Relaxed structures: Cr2O3

Shear strain was applied to Cr2O3 between [11-20] and [1-100]. The strain is the decrease of the right angle between them, in hundredths of a radian. Only the atoms relaxed in the strained cells.

Cr2O3 (R-3c), spin-polarized, relaxed in LDA (VASP):
{"group": "R-3c", "cell": {"a": 4.711, "c": 13.837}, "sites": [["Cr", "12c", 0, 0, 0.1591], ["O", "18e", 0, 0.3233, 0.25]]}

Cr2O3 (R-3c), +1.2% shear strain between [11-20] and [1-100], spin-polarized, relaxed in LDA (VASP):
{"group": "P-1", "cell": {"a": 4.688, "b": 4.712, "c": 5.344, "alpha": 64.03, "beta": 64.08, "gamma": 60.52}, "sites": [["Cr", "2i", 0.1591, 0.158, 0.5228], ["Cr", "2i", 0.341, 0.342, 0.9772], ["O", "2i", 0.0721, 0.428, 0.7492], ["O", "2i", 0.2514, 0.9268, 0.2484], ["O", "2i", 0.4255, 0.7507, 0.7492]]}

Cr2O3 (R-3c), +2.4% shear strain between [11-20] and [1-100], spin-polarized, relaxed in LDA (VASP):
{"group": "P-1", "cell": {"a": 4.663, "b": 4.712, "c": 5.337, "alpha": 64.19, "beta": 64.29, "gamma": 61.03}, "sites": [["Cr", "2i", 0.1591, 0.1569, 0.5228], ["Cr", "2i", 0.341, 0.343, 0.9772], ["O", "2i", 0.0709, 0.4293, 0.7484], ["O", "2i", 0.2527, 0.927, 0.2468], ["O", "2i", 0.4244, 0.7513, 0.7484]]}

Cr2O3 (R-3c), +3.6% shear strain between [11-20] and [1-100], spin-polarized, relaxed in LDA (VASP):
{"group": "P-1", "cell": {"a": 4.639, "b": 4.713, "c": 5.33, "alpha": 64.35, "beta": 64.5, "gamma": 61.56}, "sites": [["Cr", "2i", 0.1586, 0.1555, 0.5226], ["Cr", "2i", 0.3407, 0.3446, 0.9774], ["O", "2i", 0.0698, 0.4305, 0.7474], ["O", "2i", 0.2542, 0.9273, 0.2448], ["O", "2i", 0.4234, 0.752, 0.7474]]}
